Computed properties of Ag3Cu2NiPb2 (Amm2)

Ag3Cu2NiPb2 was derived from Ag3Cu2NiSn2 (Amm2; itself made from Cu3Sn by substitution) by replacing Sn by Pb.

Method
Structure relaxed by PBEsol in the program VASP.

Computing times, on virtual CPUs of a shared server
Method | k-points | One run
PBEsol (VASP) | 8×8×8 | 2.4 min on 6 CPUs
r2SCAN (VASP) | 8×8×8 | 6.1 min on 8 CPUs
One run is the wall time to compute the 8-atom cell from scratch, at fixed geometry with those k-points, plus any analysis of its bands, orbitals and charges, which differs between methods.

A machine-learned potential finds that this structure, once disturbed, distorts and gains at least 15 meV per atom. The density of states is a broadened average over interpolated bands, and can be 20% or more from the value at the Fermi level itself. The properties listed below are for a state with no moment on Ni.

Structure
data_Ag3Cu2NiPb2
_symmetry_space_group_name_H-M 'Amm2'
_symmetry_Int_Tables_number 38
_cell_length_a 4.388
_cell_length_b 5.753
_cell_length_c 10.842
_cell_angle_alpha 90
_cell_angle_beta 90
_cell_angle_gamma 90
loop_
_atom_site_label
_atom_site_fract_x
_atom_site_fract_y
_atom_site_fract_z
Ni1 0 0 0.8524
Cu1 0.5 0.2805 0.4231
Ag1 0 0.2497 0.065
Ag2 0.5 0 0.1477
Pb1 0.5 0 0.6942
Pb2 0 0 0.3295

Properties
Property | PBEsol
Formation energy (eV/atom) | 0.186
Volume per atom (Å³) | 17.11
Density of states at E_F (states/eV per atom) | 0.39

It has no band gap in PBEsol. Local-orbital PBE in the program CP2K disagrees on the volume per atom, giving 18.80 Å³. The machine-learned potential PET-OMat-S has no result, as it relaxes the crystal to another structure.

Stability
In PBEsol it is unstable against its elements.